Relaxed structures: Mo6FeSe8

In Mo6FeSe8, every Fe atom was replaced by Co, Ni or La. Each began in the structure of Mo6FeSe8, and the atoms and the lattice relaxed within its symmetry.

Mo6FeSe8 (R-3), spin-polarized, unstable to distortion according to a learned potential, relaxed in PBE (VASP):
{"group": "R-3", "cell": {"a": 9.716, "c": 11.127}, "sites": [["Fe", "3a", 0, 0, 0], ["Mo", "18f", 0.0204, 0.8507, 0.3979], ["Se", "6c", 0, 0, 0.2158], ["Se", "18f", 0.0029, 0.621, 0.2534]]}

Mo6LaSe8 (R-3), relaxed in PBE (VASP):
{"group": "R-3", "cell": {"a": 9.57, "c": 12.107}, "sites": [["La", "3a", 0, 0, 0], ["Mo", "18f", 0.016, 0.8466, 0.4076], ["Se", "6c", 0, 0, 0.2428], ["Se", "18f", 0.0013, 0.373, 0.7499]]}
